Relaxed structures: Sn4Ge2Se3Te3

In Sn4Ge2Se3Te3, one Te atom in 6 (site 1 of 3) was replaced by Sb or Bi. All runs used one cell of 24 atoms, in which the atoms and the lattice relaxed.

Sn4Ge2Se3Te3 (Pm), relaxed in r2SCAN:
{"group": "Pm", "cell": {"a": 7.366, "b": 4.257, "c": 11.108, "beta": 90.2}, "sites": [["Ge", "1a", 0.001, 0, 0.4893], ["Ge", "1b", 0.5018, 0.5, 0.4861], ["Se", "1a", 0.9989, 0, 0.0188], ["Se", "1b", 0.165, 0.5, 0.6809], ["Se", "1b", 0.4987, 0.5, 0.015], ["Sn", "1a", 0.3208, 0, 0.814], ["Sn", "1a", 0.6639, 0, 0.1442], ["Sn", "1b", 0.1703, 0.5, 0.1467], ["Sn", "1b", 0.8475, 0.5, 0.8187], ["Te", "1a", 0.3324, 0, 0.3556], ["Te", "1a", 0.6659, 0, 0.6707], ["Te", "1b", 0.8339, 0.5, 0.3599]]}

Sn4Ge2Se3Te3 (Pm), relaxed in PBEsol:
{"group": "Pm", "cell": {"a": 7.32, "b": 4.226, "c": 10.484, "beta": 90.18}, "sites": [["Ge", "1a", 0.0019, 0, 0.5032], ["Ge", "1b", 0.4861, 0.5, 0.4982], ["Se", "1a", 0.0034, 0, 0.9902], ["Se", "1b", 0.1731, 0.5, 0.3341], ["Se", "1b", 0.506, 0.5, 0.0003], ["Sn", "1a", 0.32, 0, 0.18], ["Sn", "1a", 0.6626, 0, 0.8506], ["Sn", "1b", 0.1644, 0.5, 0.8433], ["Sn", "1b", 0.841, 0.5, 0.1688], ["Te", "1a", 0.3362, 0, 0.6502], ["Te", "1a", 0.6699, 0, 0.3351], ["Te", "1b", 0.8353, 0.5, 0.646]]}

Sb substituting for Te (site 1 of 3) in Sn4Ge2Se3Te3 (Pm), 1 in 6, relaxed in r2SCAN:
24
Lattice="0 -8.4054 0 7.3331 -4.2027 0.0083 0.0153 4.2027 11.1088" pbc="T T T"
Se 3.679 -6.303 0.176
Se 0.01 -4.203 0.22
Se 7.327 -4.203 0.194
Se 3.679 -2.103 0.176
Sn 2.465 -4.203 1.63
Sn 6.071 -10.478 1.684
Sn 2.495 -8.405 1.65
Sn 6.071 -6.333 1.684
Sb 4.895 -8.405 3.87
Te 4.901 -4.203 3.943
Te 1.224 -6.306 3.987
Te 1.224 -2.099 3.987
Ge 3.696 -6.367 5.336
Ge 3.696 -2.039 5.336
Ge 7.252 -8.405 5.382
Ge 0.012 0 5.446
Te 2.459 -4.203 7.481
Te 2.452 0 7.461
Se 6.141 -6.31 7.582
Se 6.141 -2.095 7.582
Sn 4.977 -4.203 9.065
Sn 1.141 -2.125 9.122
Sn 5.001 0 9.072
Sn 1.141 2.125 9.122

Sb substituting for Te (site 1 of 3) in Sn4Ge2Se3Te3 (Pm), 1 in 6, relaxed in PBEsol:
24
Lattice="0 -8.3308 0 7.2976 -4.1654 -0.0036 -0.0023 4.1654 10.5783" pbc="T T T"
Se 3.658 -6.246 0.036
Se 3.658 -2.085 0.036
Se 0.012 -4.165 0.107
Se 0 0 0.101
Sn 2.493 -8.331 1.634
Sn 2.447 -4.165 1.592
Sn 6.039 -10.378 1.651
Sn 6.039 -6.284 1.651
Sb 4.87 -8.331 3.671
Te 4.872 -4.165 3.705
Te 1.216 -6.251 3.758
Te 1.216 -2.08 3.758
Ge 7.204 -8.331 5.217
Ge 3.689 -6.305 5.189
Ge 3.689 -2.026 5.189
Ge 7.273 -4.165 5.292
Te 2.434 -4.165 7.043
Se 6.091 -6.253 7.087
Se 6.091 -2.078 7.087
Te 2.432 0 7.051
Sn 4.931 -4.165 8.671
Sn 4.963 0 8.707
Sn 1.115 -2.117 8.754
Sn 1.115 2.117 8.754

Bi substituting for Te (site 1 of 3) in Sn4Ge2Se3Te3 (Pm), 1 in 6, relaxed in r2SCAN:
24
Lattice="0 -8.4296 0 7.3559 -4.2148 0.0086 0.0153 4.2148 11.1659" pbc="T T T"
Se 3.686 -6.314 0.173
Se 0.014 -4.215 0.2
Se 7.347 -4.215 0.186
Se 3.686 -2.115 0.173
Sn 2.496 -8.43 1.629
Sn 2.47 -4.215 1.626
Sn 6.09 -10.519 1.654
Sn 6.09 -6.34 1.654
Bi 4.915 -8.43 3.901
Te 1.228 -6.32 4.023
Te 4.909 -4.215 3.972
Te 1.228 -2.11 4.023
Ge 7.335 -8.43 5.439
Ge 3.677 -6.335 5.383
Ge 3.677 -2.094 5.383
Ge 0.013 0 5.476
Te 2.472 -4.215 7.524
Te 2.452 0 7.511
Se 6.166 -6.324 7.641
Se 6.166 -2.106 7.641
Sn 5.001 -4.215 9.111
Sn 5.014 0 9.108
Sn 1.147 -2.127 9.166
Sn 1.147 2.127 9.166

Bi substituting for Te (site 1 of 3) in Sn4Ge2Se3Te3 (Pm), 1 in 6, relaxed in PBEsol:
24
Lattice="0 -8.3593 0 7.3187 -4.1797 -0.0034 -0.0023 4.1797 10.6048" pbc="T T T"
Se 3.669 -6.259 0.033
Se 3.669 -2.1 0.033
Se 0.016 -4.18 0.095
Se 0.002 0 0.092
Sn 6.053 -10.43 1.622
Sn 2.485 -8.359 1.597
Sn 6.053 -6.289 1.622
Sn 2.462 -4.18 1.591
Bi 4.881 -8.359 3.69
Te 4.886 -4.18 3.723
Te 1.219 -6.269 3.772
Te 1.219 -2.09 3.772
Ge 3.666 -6.279 5.224
Ge 3.666 -2.08 5.224
Ge 7.285 -8.359 5.252
Ge 7.297 -4.18 5.301
Se 6.116 -6.268 7.122
Te 2.442 -4.18 7.082
Se 6.116 -2.091 7.122
Te 2.436 0 7.076
Sn 4.961 -4.18 8.695
Sn 4.978 0 8.711
Sn 1.113 -2.109 8.777
Sn 1.113 2.109 8.777
